Relaxed structures: TbCu4In

In TbCu4In, one Cu atom in 16 was replaced by Zn, Pd or Ag. All runs used one cell of 24 atoms, in which the atoms and the lattice relaxed.

Zn substituting for Cu in TbCu4In (F-43m), 1 in 16, spin-polarized, relaxed in PBEsol:
{"group": "R3m", "cell": {"a": 10.133, "c": 12.37}, "sites": [["Cu", "9b", 0.0834, 0.1668, 0.5416], ["Cu", "9b", 0.1669, 0.3339, 0.7089], ["Cu", "9b", 0.1682, 0.0841, 0.2082], ["Cu", "18c", 0.0009, 0.2507, 0.8749], ["In", "3a", 0, 0, 0.7506], ["In", "9b", 0.0025, 0.5013, 0.7497], ["Tb", "3a", 0, 0, 0.9991], ["Tb", "9b", 0.1689, 0.3378, 0.3334], ["Zn", "3a", 0, 0, 0.3755]]}

Pd substituting for Cu in TbCu4In (F-43m), 1 in 16, spin-polarized, relaxed in PBEsol:
{"group": "R3m", "cell": {"a": 10.091, "c": 12.471}, "sites": [["Cu", "9b", 0.0004, 0.5002, 0.3754], ["Cu", "9b", 0.0837, 0.1675, 0.5462], ["Cu", "9b", 0.1682, 0.0841, 0.2029], ["Cu", "18c", 0.0007, 0.2499, 0.8748], ["In", "3a", 0, 0, 0.7499], ["In", "9b", 0.0016, 0.5008, 0.751], ["Pd", "3a", 0, 0, 0.3759], ["Tb", "3a", 0, 0, 0.9981], ["Tb", "9b", 0.0032, 0.5016, 0.0003]]}

Ag substituting for Cu in TbCu4In (F-43m), 1 in 16, spin-polarized, relaxed in PBEsol:
{"group": "R3m", "cell": {"a": 10.134, "c": 12.478}, "sites": [["Ag", "3a", 0, 0, 0.3759], ["Cu", "9b", 0.0841, 0.1682, 0.5468], ["Cu", "9b", 0.1667, 0.3334, 0.7088], ["Cu", "9b", 0.1689, 0.0845, 0.2026], ["Cu", "18c", 0.0008, 0.2502, 0.8749], ["In", "3a", 0, 0, 0.7508], ["In", "9b", 0.0039, 0.5019, 0.7506], ["Tb", "3a", 0, 0, 0.9975], ["Tb", "9b", 0.1677, 0.3353, 0.3334]]}
